Relaxed structures: Sc2TaNbN4

The Sc and Nb atoms of Sc2TaNbN4 were arranged in different patterns on the sites that they share. All patterns used one cell of 16 atoms with 6 of these sites, and the atoms and the lattice relaxed.

Sc2TaNbN4 (P-6m2), P-6m2 order with 40% unlike pairs, relaxed in PBE (VASP):
{"group": "P-6m2", "cell": {"a": 3.078, "c": 10.624}, "sites": [["N", "2g", 0, 0, 0.3747], ["N", "2h", "1/3", "2/3", 0.1256], ["Nb", "1a", 0, 0, 0], ["Sc", "2i", "2/3", "1/3", 0.2499], ["Ta", "1d", "1/3", "2/3", 0.5]]}

Sc2TaNbN4 (P3m1), P3m1 order with 20% unlike pairs, relaxed in PBE (VASP):
{"group": "P3m1", "cell": {"a": 3.099, "c": 10.612}, "sites": [["N", "1b", "1/3", "2/3", 0.375], ["N", "1b", "1/3", "2/3", 0.6231], ["N", "1c", "2/3", "1/3", 0.1323], ["N", "1c", "2/3", "1/3", 0.8715], ["Nb", "1a", 0, 0, 0.2434], ["Sc", "1a", 0, 0, 0.7529], ["Sc", "1b", "1/3", "2/3", 0.002], ["Ta", "1c", "2/3", "1/3", 0.4998]]}

Sc2TaNbN4 (P-6m2), P-6m2 order with 20% unlike pairs, unstable to distortion according to a learned potential, relaxed in PBE (VASP):
{"group": "P-6m2", "cell": {"a": 3.09, "c": 21.352}, "sites": [["N", "2h", "1/3", "2/3", 0.1886], ["N", "2h", "1/3", "2/3", 0.3118], ["N", "2i", "2/3", "1/3", 0.0646], ["N", "2i", "2/3", "1/3", 0.435], ["Nb", "2g", 0, 0, 0.3775], ["Sc", "1c", "1/3", "2/3", 0], ["Sc", "1d", "1/3", "2/3", 0.5], ["Sc", "2g", 0, 0, 0.1244], ["Ta", "2i", "2/3", "1/3", 0.25]]}
